Relaxed structures: MgAgZn2

In MgAgZn2, every Ag atom was replaced by Cu, Cd or In. Each began in the structure of MgAgZn2, and the atoms and the lattice relaxed within its symmetry.

MgAgZn2 (Cmmm), relaxed in PBEsol (our DFT code):
{"group": "Cmmm", "cell": {"a": 5.619, "b": 7.636, "c": 2.995}, "sites": [["Ag", "2b", 0, 0.5, 0], ["Mg", "2a", 0, 0, 0], ["Zn", "4f", 0.25, 0.25, 0.5]]}

MgAgZn2 (Cmmm), relaxed in BEEF-vdW (VASP):
{"group": "Cmmm", "cell": {"a": 5.8, "b": 7.933, "c": 3.07}, "sites": [["Ag", "2b", 0, 0.5, 0], ["Mg", "2a", 0, 0, 0], ["Zn", "4f", 0.25, 0.25, 0.5]]}

MgAgZn2 (Cmmm), relaxed in r2SCAN+D4 (our DFT code):
{"group": "Cmmm", "cell": {"a": 5.651, "b": 7.613, "c": 3.004}, "sites": [["Ag", "2b", 0, 0.5, 0], ["Mg", "2a", 0, 0, 0], ["Zn", "4f", 0.25, 0.25, 0.5]]}

MgCuZn2 (started in Cmmm), relaxed in PBEsol (our DFT code) (doubtful: it relaxed to a cell whose proportions differ from the given one's by over 8%):
{"group": "P4/mmm", "cell": {"a": 3.805, "c": 3.969}, "sites": [["Cu", "1c", 0.5, 0.5, 0], ["Mg", "1a", 0, 0, 0], ["Zn", "2e", 0, 0.5, 0.5]]}

MgCuZn2 (started in Cmmm), relaxed in BEEF-vdW (VASP):
{"group": "P4/mmm", "cell": {"a": 3.91, "c": 4.089}, "sites": [["Cu", "1c", 0.5, 0.5, 0], ["Mg", "1a", 0, 0, 0], ["Zn", "2e", 0, 0.5, 0.5]]}

MgCuZn2 (started in Cmmm), relaxed in r2SCAN+D4 (our DFT code):
{"group": "P4/mmm", "cell": {"a": 3.805, "c": 3.966}, "sites": [["Cu", "1c", 0.5, 0.5, 0], ["Mg", "1a", 0, 0, 0], ["Zn", "2e", 0, 0.5, 0.5]]}

MgCdZn2 (Cmmm), unstable to distortion according to a learned potential, relaxed in PBEsol (our DFT code):
{"group": "Cmmm", "cell": {"a": 5.745, "b": 8.054, "c": 3.035}, "sites": [["Cd", "2b", 0, 0.5, 0], ["Mg", "2a", 0, 0, 0], ["Zn", "4f", 0.25, 0.25, 0.5]]}

MgCdZn2 (Cmmm), unstable to distortion according to a learned potential, relaxed in BEEF-vdW (VASP):
{"group": "Cmmm", "cell": {"a": 5.939, "b": 8.334, "c": 3.139}, "sites": [["Cd", "2b", 0, 0.5, 0], ["Mg", "2a", 0, 0, 0], ["Zn", "4f", 0.25, 0.25, 0.5]]}

MgCdZn2 (Cmmm), unstable to distortion according to a learned potential, relaxed in r2SCAN+D4 (our DFT code):
{"group": "Cmmm", "cell": {"a": 5.756, "b": 8.062, "c": 3.033}, "sites": [["Cd", "2b", 0, 0.5, 0], ["Mg", "2a", 0, 0, 0], ["Zn", "4f", 0.25, 0.25, 0.5]]}

MgInZn2 (Cmmm), unstable to distortion according to a learned potential, relaxed in PBEsol (our DFT code):
{"group": "Cmmm", "cell": {"a": 5.844, "b": 8.215, "c": 3.097}, "sites": [["In", "2b", 0, 0.5, 0], ["Mg", "2a", 0, 0, 0], ["Zn", "4f", 0.25, 0.25, 0.5]]}

MgInZn2 (Cmmm), unstable to distortion according to a learned potential, relaxed in BEEF-vdW (VASP) (doubtful: it relaxed to a cell whose proportions differ from the given one's by over 8%):
{"group": "Cmmm", "cell": {"a": 6.097, "b": 8.442, "c": 3.169}, "sites": [["In", "2b", 0, 0.5, 0], ["Mg", "2a", 0, 0, 0], ["Zn", "4f", 0.25, 0.25, 0.5]]}

MgCuZn2 (Cmmm), held on the lattice of MgAgZn2, relaxed in r2SCAN (our DFT code):
{"group": "Cmmm", "cell": {"a": 5.669, "b": 7.645, "c": 3.02}, "sites": [["Cu", "2b", 0, 0.5, 0], ["Mg", "2a", 0, 0, 0], ["Zn", "4f", 0.25, 0.25, 0.5]]}

MgCuZn2 (Cmmm), held on the lattice of MgAgZn2, relaxed in PBEsol (our DFT code):
{"group": "Cmmm", "cell": {"a": 5.619, "b": 7.635, "c": 2.995}, "sites": [["Cu", "2b", 0, 0.5, 0], ["Mg", "2a", 0, 0, 0], ["Zn", "4f", 0.25, 0.25, 0.5]]}

MgCuZn2 (Cmmm), held on the lattice of MgAgZn2, relaxed in BEEF-vdW (VASP):
{"group": "Cmmm", "cell": {"a": 5.8, "b": 7.929, "c": 3.071}, "sites": [["Cu", "2b", 0, 0.5, 0], ["Mg", "2a", 0, 0, 0], ["Zn", "4f", 0.25, 0.25, 0.5]]}

MgCuZn2 (Cmmm), held on the lattice of MgAgZn2, relaxed in r2SCAN+D4 (our DFT code):
{"group": "Cmmm", "cell": {"a": 5.651, "b": 7.614, "c": 3.004}, "sites": [["Cu", "2b", 0, 0.5, 0], ["Mg", "2a", 0, 0, 0], ["Zn", "4f", 0.25, 0.25, 0.5]]}
